Relaxed structures: LaTiO3

Films of LaTiO3 with (100) faces were cut to different thicknesses. Each has the bulk's composition, and bare surfaces. The in-plane lattice was held at the bulk's, and all atoms relaxed.

LaTiO3 (Pnma), relaxed in r2SCAN+D3(BJ)-ATM:
{"group": "Pnma", "cell": {"a": 5.586, "b": 7.866, "c": 5.55}, "sites": [["La", "4c", 0.0368, 0.75, 0.495], ["O", "4c", 0.0084, 0.25, 0.0617], ["O", "8d", 0.2143, 0.033, 0.7132], ["Ti", "4a", 0, 0, 0]]}

The (100) surface of LaTiO3 (Pnma), 5.6 Å film, relaxed in r2SCAN:
20
Lattice="7.8828 0 0 0 5.5606 0 0 0 18.1674" pbc="T T F"
O 0.098 3.927 6.754
O 3.843 3.927 6.754
La 5.912 2.865 7.343
La 1.971 2.728 7.719
O 1.971 0.274 7.81
Ti 0.045 5.431 7.827
Ti 3.897 5.431 7.827
O 5.912 5.304 7.887
O 4.181 1.738 8.649
O 7.643 1.738 8.649
O 0.239 4.518 9.518
O 3.702 4.518 9.518
O 1.971 2.524 10.28
Ti 3.986 2.651 10.34
Ti 7.838 2.651 10.34
O 5.912 3.054 10.357
La 5.912 5.509 10.448
La 1.971 0.085 10.824
O 4.04 1.147 11.414
O 7.785 1.147 11.414

The (100) surface of LaTiO3 (Pnma), 5.6 Å film, relaxed in PBEsol:
20
Lattice="7.8272 0 0 0 5.5097 0 0 0 18.1674" pbc="T T F"
O 0.103 3.857 6.766
O 3.811 3.857 6.766
La 5.87 2.852 7.384
O 1.957 0.281 7.787
La 1.957 2.742 7.788
O 5.87 5.272 7.838
Ti 0.044 5.388 7.82
Ti 3.87 5.388 7.82
O 4.154 1.71 8.676
O 7.587 1.71 8.676
O 0.24 4.465 9.491
O 3.673 4.465 9.491
O 1.957 2.517 10.329
Ti 3.957 2.633 10.347
Ti 7.783 2.633 10.347
O 5.87 3.036 10.38
La 5.87 5.496 10.379
La 1.957 0.097 10.783
O 4.016 1.103 11.402
O 7.724 1.103 11.402

The (100) surface of LaTiO3 (Pnma), 5.6 Å film, relaxed in r2SCAN+D3(BJ)-ATM:
20
Lattice="7.8649 0 0 0 5.5501 0 0 0 18.1674" pbc="T T F"
O 0.099 3.917 6.75
O 3.834 3.917 6.75
La 5.899 2.852 7.338
La 1.966 2.728 7.727
O 1.966 0.277 7.802
Ti 0.044 5.422 7.823
Ti 3.888 5.422 7.823
O 5.899 5.297 7.879
O 4.174 1.734 8.656
O 7.623 1.734 8.656
O 0.242 4.509 9.511
O 3.691 4.509 9.511
O 1.966 2.522 10.288
Ti 3.977 2.647 10.345
Ti 7.821 2.647 10.345
O 5.899 3.052 10.366
La 5.899 5.503 10.44
La 1.966 0.077 10.829
O 4.031 1.142 11.417
O 7.766 1.142 11.417

The (100) surface of LaTiO3 (Pnma), 8.4 Å film, relaxed in r2SCAN:
30
Lattice="7.8828 0 0 0 5.5606 0 0 0 20.9572" pbc="T T F"
O 0.086 3.761 6.765
O 3.855 3.761 6.765
La 5.912 2.564 7.319
O 5.912 5.544 7.503
La 1.971 2.541 7.657
Ti 3.961 5.324 7.715
Ti 7.863 5.324 7.715
O 1.971 0.08 7.915
O 4.253 1.639 8.863
O 7.572 1.639 8.863
O 4.07 4.457 9.431
O 7.754 4.457 9.431
O 1.971 2.748 10.106
La 5.912 0.198 10.379
Ti 0 2.78 10.479
Ti 3.941 2.78 10.479
La 1.971 5.362 10.578
O 5.912 2.813 10.851
O 0.129 1.103 11.526
O 3.813 1.103 11.526
O 0.311 3.922 12.094
O 3.63 3.922 12.094
O 5.912 5.481 13.042
Ti 0.02 0.236 13.242
Ti 3.922 0.236 13.242
La 5.912 3.02 13.3
O 1.971 0.017 13.455
La 1.971 2.996 13.638
O 4.028 1.8 14.192
O 7.796 1.8 14.192

The (100) surface of LaTiO3 (Pnma), 8.4 Å film, relaxed in PBEsol (doubtful: this method may have relaxed the cell to another structure than the given one):
30
Lattice="7.8272 0 0 0 5.5097 0 0 0 20.9572" pbc="T T F"
O 0.077 3.705 6.807
O 3.837 3.705 6.807
O 1.957 0.263 7.556
La 5.87 2.755 7.585
Ti 0.053 5.349 7.721
Ti 3.861 5.349 7.721
O 5.87 5.345 7.714
La 1.957 2.701 7.855
O 4.085 1.551 8.858
O 7.656 1.551 8.858
O 0.22 4.4 9.376
O 3.694 4.4 9.376
La 5.87 0.039 10.226
O 5.87 3.025 10.444
O 1.957 2.485 10.513
Ti 0 2.755 10.479
Ti 3.914 2.755 10.479
La 1.957 5.471 10.731
O 4.133 1.11 11.582
O 7.608 1.11 11.582
O 0.171 3.959 12.099
O 3.743 3.959 12.099
La 5.87 2.809 13.102
O 1.957 0.164 13.243
Ti 3.966 0.16 13.237
Ti 7.775 0.16 13.237
La 1.957 2.755 13.372
O 5.87 5.247 13.401
O 3.99 1.804 14.15
O 7.75 1.804 14.15

The (100) surface of LaTiO3 (Pnma), 8.4 Å film, relaxed in r2SCAN+D3(BJ)-ATM:
30
Lattice="7.8649 0 0 0 5.5501 0 0 0 20.9572" pbc="T T F"
O 0.086 3.757 6.767
O 3.846 3.757 6.767
La 5.899 2.57 7.335
O 5.899 5.543 7.498
La 1.966 2.542 7.662
Ti 3.953 5.322 7.717
Ti 7.844 5.322 7.717
O 1.966 0.08 7.918
O 4.237 1.629 8.868
O 7.561 1.629 8.868
O 4.064 4.447 9.428
O 7.733 4.447 9.428
O 1.966 2.742 10.113
La 5.899 0.191 10.39
Ti 0 2.775 10.479
Ti 3.932 2.775 10.479
La 1.966 5.359 10.567
O 5.899 2.808 10.844
O 0.132 1.103 11.529
O 3.801 1.103 11.529
O 0.304 3.921 12.09
O 3.628 3.921 12.09
O 5.899 5.47 13.039
Ti 0.021 0.228 13.24
Ti 3.912 0.228 13.24
La 5.899 3.008 13.296
O 1.966 0.008 13.459
La 1.966 2.98 13.622
O 4.019 1.793 14.191
O 7.778 1.793 14.191

The (100) surface of LaTiO3 (Pnma), 11.2 Å film, relaxed in r2SCAN:
40
Lattice="7.8828 0 0 0 5.5606 0 0 0 23.747" pbc="T T F"
O 0.08 3.806 6.762
O 3.862 3.806 6.762
La 5.912 2.612 7.341
O 5.912 5.498 7.645
O 1.971 0.248 7.734
La 1.971 2.671 7.71
Ti 0.027 5.398 7.681
Ti 3.915 5.398 7.681
O 4.22 1.652 8.89
O 7.604 1.652 8.89
O 0.14 4.503 9.41
O 3.801 4.503 9.41
La 5.912 0.101 10.237
O 1.971 2.541 10.34
Ti 3.949 2.825 10.452
Ti 7.876 2.825 10.452
La 1.971 0.032 10.64
O 5.912 3.127 10.592
O 4.164 1.204 11.653
O 7.661 1.204 11.653
O 0.222 3.984 12.094
O 3.719 3.984 12.094
La 5.912 2.812 13.107
O 1.971 0.347 13.155
Ti 0.007 0.044 13.295
Ti 3.934 0.044 13.295
O 5.912 5.321 13.407
La 1.971 2.881 13.51
O 4.081 1.723 14.337
O 7.743 1.723 14.337
O 0.279 4.432 14.857
O 3.662 4.432 14.857
O 5.912 3.028 16.013
La 5.912 5.451 16.037
Ti 3.968 2.618 16.066
Ti 7.856 2.618 16.066
O 1.971 2.718 16.102
La 1.971 5.393 16.406
O 4.021 1.026 16.985
O 7.803 1.026 16.985

The (100) surface of LaTiO3 (Pnma), 11.2 Å film, relaxed in PBEsol:
40
Lattice="7.8272 0 0 0 5.5097 0 0 0 23.747" pbc="T T F"
O 0.078 3.756 6.805
O 3.836 3.756 6.805
La 5.87 2.679 7.449
O 1.957 0.278 7.679
Ti 0.037 5.374 7.714
Ti 3.876 5.374 7.714
O 5.87 5.43 7.66
La 1.957 2.698 7.812
O 4.172 1.607 8.884
O 7.568 1.607 8.884
O 0.181 4.455 9.404
O 3.733 4.455 9.404
La 5.87 0.095 10.217
O 1.957 2.486 10.367
Ti 0.004 2.785 10.464
Ti 3.91 2.785 10.464
O 5.87 3.089 10.535
La 1.957 0.016 10.703
O 4.142 1.187 11.658
O 7.599 1.187 11.658
O 0.229 3.942 12.089
O 3.685 3.942 12.089
La 5.87 2.771 13.044
O 1.957 0.335 13.212
Ti 3.917 0.03 13.283
Ti 7.824 0.03 13.283
O 5.87 5.241 13.38
La 1.957 2.85 13.53
O 4.094 1.7 14.343
O 7.647 1.7 14.343
O 0.259 4.362 14.863
O 3.655 4.362 14.863
La 5.87 5.453 15.935
Ti 3.951 2.619 16.033
Ti 7.79 2.619 16.033
O 1.957 2.675 16.087
O 5.87 3.033 16.068
La 1.957 5.434 16.298
O 3.991 1.001 16.942
O 7.75 1.001 16.942

The (100) surface of LaTiO3 (Pnma), 11.2 Å film, relaxed in r2SCAN+D3(BJ)-ATM:
40
Lattice="7.8649 0 0 0 5.5501 0 0 0 23.747" pbc="T T F"
O 0.079 3.799 6.768
O 3.854 3.799 6.768
La 5.899 2.611 7.359
O 1.966 0.249 7.738
La 1.966 2.673 7.724
Ti 0.027 5.392 7.69
Ti 3.905 5.392 7.69
O 5.899 5.491 7.655
O 4.204 1.643 8.898
O 7.593 1.643 8.898
O 0.141 4.492 9.413
O 3.791 4.492 9.413
La 5.899 0.098 10.246
O 1.966 2.537 10.351
Ti 3.939 2.818 10.456
Ti 7.859 2.818 10.456
La 1.966 0.031 10.643
O 5.899 3.116 10.59
O 4.152 1.202 11.656
O 7.646 1.202 11.656
O 0.219 3.978 12.091
O 3.713 3.978 12.091
La 5.899 2.806 13.104
O 1.966 0.341 13.157
Ti 0.006 0.043 13.291
Ti 3.926 0.043 13.291
O 5.899 5.312 13.396
La 1.966 2.873 13.501
O 4.074 1.717 14.334
O 7.724 1.717 14.334
O 0.271 4.418 14.849
O 3.661 4.418 14.849
O 5.899 3.024 16.009
La 5.899 5.448 16.023
Ti 3.959 2.617 16.058
Ti 7.838 2.617 16.058
O 1.966 2.716 16.093
La 1.966 5.387 16.388
O 4.011 1.024 16.979
O 7.786 1.024 16.979
